Relaxed structures: VO2

A uniaxial stress strained VO2 along [001]. Positive strain is tensile. The atoms and the rest of the lattice relaxed, so that the only stress is the imposed one.

VO2 (P42/mnm), -1.2% uniaxial strain along [001], spin-polarized, relaxed in PBEsol (VASP):
{"group": "P4_2/mnm", "cell": {"a": 4.555, "c": 2.773}, "sites": [["O", "4g", 0.2019, 0.7981, 0], ["V", "2b", 0, 0, 0.5]]}

VO2 (P42/mnm), +1.2% uniaxial strain along [001], spin-polarized, relaxed in PBEsol (VASP):
{"group": "P4_2/mnm", "cell": {"a": 4.524, "c": 2.84}, "sites": [["O", "4g", 0.2005, 0.7995, 0], ["V", "2b", 0, 0, 0.5]]}

VO2 (P42/mnm), +2.4% uniaxial strain along [001], spin-polarized, relaxed in PBEsol (VASP):
{"group": "P4_2/mnm", "cell": {"a": 4.508, "c": 2.874}, "sites": [["O", "4g", 0.1999, 0.8001, 0], ["V", "2b", 0, 0, 0.5]]}

VO2 (P42/mnm), +2.4% uniaxial strain along [001], other dimensions held, spin-polarized, relaxed in PBEsol (VASP):
{"group": "P4_2/mnm", "cell": {"a": 4.54, "c": 2.874}, "sites": [["O", "4g", 0.1995, 0.8005, 0], ["V", "2b", 0, 0, 0.5]]}
